Relaxed structures: RbF

Films of RbF with (001) faces were cut to different thicknesses. Each has the bulk's composition, and bare surfaces. The in-plane lattice was held at the bulk's, and all atoms relaxed.

RbF (Fm-3m), relaxed in PBEsol (SIESTA):
{"group": "Fm-3m", "cell": {"a": 5.6}, "sites": [["F", "4b", 0, 0, 0.5], ["Rb", "4a", 0, 0, 0]]}

The (001) surface of RbF (Fm-3m), 8.6 Å film, relaxed in PBE (VASP):
6
Lattice="4.0603 0 0 0 4.0603 0 0 0 18.7426" pbc="T T F"
F 0 0 6.548
Rb 2.03 2.03 6.507
Rb 0 0 9.371
F 2.03 2.03 9.371
F 0 0 12.195
Rb 2.03 2.03 12.235

The (001) surface of RbF (Fm-3m), 8.6 Å film, relaxed in PBEsol (SIESTA):
6
Lattice="3.9594 0 0 0 3.9594 0 0 0 18.7426" pbc="T T F"
F 0 0 6.635
Rb 1.98 1.98 6.593
Rb 0 0 9.371
F 1.98 1.98 9.371
F 0 0 12.108
Rb 1.98 1.98 12.15

The (001) surface of RbF (Fm-3m), 11.5 Å film, relaxed in PBE (VASP):
8
Lattice="4.0603 0 0 0 4.0603 0 0 0 21.614" pbc="T T F"
Rb 2.03 2.03 6.501
F 0 0 6.557
F 2.03 2.03 9.339
Rb 0 0 9.375
Rb 2.03 2.03 12.239
F 0 0 12.275
Rb 0 0 15.113
F 2.03 2.03 15.057

The (001) surface of RbF (Fm-3m), 11.5 Å film, relaxed in PBEsol (SIESTA):
8
Lattice="3.9594 0 0 0 3.9594 0 0 0 21.614" pbc="T T F"
Rb 1.98 1.98 6.62
F 0 0 6.683
Rb 0 0 9.416
F 1.98 1.98 9.374
F 0 0 12.24
Rb 1.98 1.98 12.198
F 1.98 1.98 14.93
Rb 0 0 14.994

The (001) surface of RbF (Fm-3m), 14.4 Å film, relaxed in PBE (VASP):
10
Lattice="4.0603 0 0 0 4.0603 0 0 0 24.4853" pbc="T T F"
F 0 0 6.55
Rb 2.03 2.03 6.499
F 2.03 2.03 9.345
Rb 0 0 9.368
F 0 0 12.243
Rb 2.03 2.03 12.243
Rb 0 0 15.117
F 2.03 2.03 15.14
F 0 0 17.936
Rb 2.03 2.03 17.986

The (001) surface of RbF (Fm-3m), 14.4 Å film, relaxed in PBEsol (SIESTA):
10
Lattice="3.9594 0 0 0 3.9594 0 0 0 24.4853" pbc="T T F"
F 0 0 6.714
Rb 1.98 1.98 6.658
Rb 0 0 9.448
F 1.98 1.98 9.421
F 0 0 12.243
Rb 1.98 1.98 12.243
Rb 0 0 15.038
F 1.98 1.98 15.064
F 0 0 17.772
Rb 1.98 1.98 17.827

The (001) surface of RbF (Fm-3m), 17.2 Å film, relaxed in PBE (VASP):
12
Lattice="4.0603 0 0 0 4.0603 0 0 0 27.3566" pbc="T T F"
F 0 0 6.548
Rb 2.03 2.03 6.496
F 2.03 2.03 9.34
Rb 0 0 9.367
F 0 0 12.248
Rb 2.03 2.03 12.236
Rb 0 0 15.12
F 2.03 2.03 15.108
F 0 0 18.017
Rb 2.03 2.03 17.99
F 2.03 2.03 20.808
Rb 0 0 20.86

The (001) surface of RbF (Fm-3m), 17.2 Å film, relaxed in PBEsol (SIESTA):
12
Lattice="3.9594 0 0 0 3.9594 0 0 0 27.3566" pbc="T T F"
Rb 1.98 1.98 6.695
F 0 0 6.753
Rb 0 0 9.487
F 1.98 1.98 9.456
F 0 0 12.29
Rb 1.98 1.98 12.275
Rb 0 0 15.081
F 1.98 1.98 15.067
F 0 0 17.901
Rb 1.98 1.98 17.869
F 1.98 1.98 20.604
Rb 0 0 20.661
